Relaxed structures: HfTi2N3

In HfTi2N3, every Ti atom was replaced by V, Zr or W. Each began in the structure of HfTi2N3, and the atoms and the lattice relaxed within its symmetry.

HfW2N3 (P-3m1), unstable to distortion according to a learned potential, relaxed in PBEsol (VASP):
{"group": "P-3m1", "cell": {"a": 3.053, "c": 7.746}, "sites": [["Hf", "1a", 0, 0, 0], ["N", "1b", 0, 0, 0.5], ["N", "2d", "1/3", "2/3", 0.8335], ["W", "2d", "1/3", "2/3", 0.3225]]}

HfW2N3 (P-3m1), held on the lattice of HfTi2N3, relaxed in PBEsol (VASP):
{"group": "P-3m1", "cell": {"a": 3.059, "c": 7.423}, "sites": [["Hf", "1a", 0, 0, 0], ["N", "1b", 0, 0, 0.5], ["N", "2d", "1/3", "2/3", 0.8304], ["W", "2d", "1/3", "2/3", 0.3264]]}
